Relaxed structures: SnBiSbTe4

One point defect at a time was put into a sheet of SnBiSbTe4: Sb vacancy; Sn-on-Bi antisite. The perfect cell has 28 atoms. Its lattice was held, and the atoms relaxed.

A neutral Sb vacancy in a sheet of SnBiSbTe4, 28-atom cell, spin-polarized, relaxed in PBE (GPAW):
27
Lattice="8.803 0 0 -4.4015 7.6236 0 0 0 24.1868" pbc="T T F"
Te -2.201 3.812 6.448
Te 0.023 0.013 6.563
Te 4.379 0.013 6.563
Te 2.201 3.786 6.563
Sb 6.602 1.175 7.973
Sb 0.082 5.13 7.973
Sb 4.319 5.13 7.973
Te 2.201 6.353 10.126
Te -0.029 2.558 10.289
Te 4.431 2.558 10.289
Te -2.201 6.319 10.289
Sn -2.201 3.812 11.926
Sn 2.201 3.817 11.941
Sn 0.005 7.621 11.941
Sn 4.397 7.621 11.941
Te 2.201 1.271 13.852
Te 6.602 1.309 13.892
Te -0.033 5.063 13.892
Te 4.435 5.063 13.892
Bi 0 2.541 15.945
Bi 4.401 2.541 15.945
Bi -2.201 6.353 15.945
Bi 2.201 6.353 16.063
Te 0.008 0.005 17.714
Te 4.393 0.005 17.714
Te -2.201 3.812 17.678
Te 2.201 3.802 17.714

A neutral Sn-on-Bi antisite in a sheet of SnBiSbTe4, 28-atom cell, spin-polarized, relaxed in PBE (GPAW):
28
Lattice="8.803 0 0 -4.4015 7.6236 0 0 0 24.1868" pbc="T T F"
Te 0 0.006 6.511
Te 4.401 0 6.511
Te -2.195 3.809 6.511
Te 2.196 3.809 6.511
Sb 2.194 1.275 8.144
Sb 6.609 1.275 8.144
Sb 0 5.075 8.144
Sb 4.401 5.082 8.166
Te 0 2.541 10.109
Te 4.401 2.546 10.118
Te -2.205 6.351 10.118
Te 2.205 6.351 10.118
Sn 4.401 0 12.048
Sn 2.204 3.814 12
Sn 6.599 3.814 12
Sn 4.401 7.62 12
Te 2.204 1.269 13.881
Te 6.599 1.269 13.881
Te 0 5.086 13.881
Te 4.401 5.082 13.883
Sn 0 2.541 15.923
Bi 4.401 2.54 15.985
Bi -2.2 6.353 15.985
Bi 2.2 6.353 15.985
Te 0 0.061 17.637
Te -2.148 3.781 17.637
Te 2.148 3.781 17.637
Te 4.401 0 17.702
